Relaxed structures: VW2NbS8

One point defect at a time was put into VW2NbS8: S vacancy (site 1 of 8); S-on-W antisite (site 2 of 2). The perfect cell has 36 atoms. Its lattice was held, and the atoms relaxed.

A neutral S vacancy (site 1 of 8) in VW2NbS8 (P3m1), 36-atom cell, spin-polarized, relaxed in PBE+D3(BJ) (VASP):
{"group": "P31m", "cell": {"a": 5.52, "c": 23.838}, "sites": [["Nb", "1a", 0, 0, 0.8771], ["Nb", "2b", "1/3", "2/3", 0.8774], ["S", "1a", 0, 0, 0.063], ["S", "1a", 0, 0, 0.1864], ["S", "1a", 0, 0, 0.5609], ["S", "2b", "1/3", "2/3", 0.063], ["S", "2b", "1/3", "2/3", 0.1864], ["S", "2b", "1/3", "2/3", 0.5603], ["S", "2b", "1/3", "2/3", 0.6907], ["S", "3c", 0, 0.3331, 0.4381], ["S", "3c", 0, 0.3332, 0.9444], ["S", "3c", 0, 0.3333, 0.8097], ["S", "3c", 0, 0.3334, 0.3071], ["V", "3c", 0, 0.3333, 0.1247], ["W", "1a", 0, 0, 0.3726], ["W", "2b", "1/3", "2/3", 0.3727], ["W", "3c", 0, 0.3294, 0.6255]]}

A neutral S-on-W antisite (site 2 of 2) in VW2NbS8 (P3m1), 36-atom cell, spin-polarized, relaxed in PBE+D3(BJ) (VASP):
36
Lattice="4.7803 -2.7599 0 -4.7803 -2.7599 0 0 0 -23.8376" pbc="T T T"
S 1.571 -4.604 -22.52
S -0.023 -1.844 -22.52
S 3.165 -1.844 -22.52
Nb -0.023 -3.684 -20.917
Nb 3.164 -3.684 -20.917
Nb 1.571 -0.924 -20.917
S 1.57 -4.604 -19.308
S -0.023 -1.844 -19.308
S 3.164 -1.844 -19.308
S -0.035 -3.691 -16.433
S 3.153 -3.691 -16.433
S 1.559 -0.93 -16.433
W 1.559 -4.611 -14.87
W -0.034 -1.85 -14.87
W 3.152 -1.851 -14.869
S -0.035 -3.691 -13.309
S 3.152 -3.69 -13.307
S 1.56 -0.931 -13.307
S -3.183 -1.94 -10.414
S 3.106 -1.877 -10.439
S -0.092 -1.773 -10.414
W 3.127 -3.639 -8.854
W 1.591 -0.978 -8.854
S 0.586 -3.332 -8.842
S -3.176 -1.94 -7.287
S 3.116 -1.872 -7.284
S -0.089 -1.767 -7.287
S -3.193 -3.674 -4.474
S -0.008 -3.675 -4.471
S 3.181 -3.674 -4.474
V -1.599 -4.594 -2.998
V 1.587 -4.594 -3
V -0.006 -1.835 -3
S -3.194 -3.675 -1.535
S -0.007 -3.675 -1.53
S 3.18 -3.674 -1.535
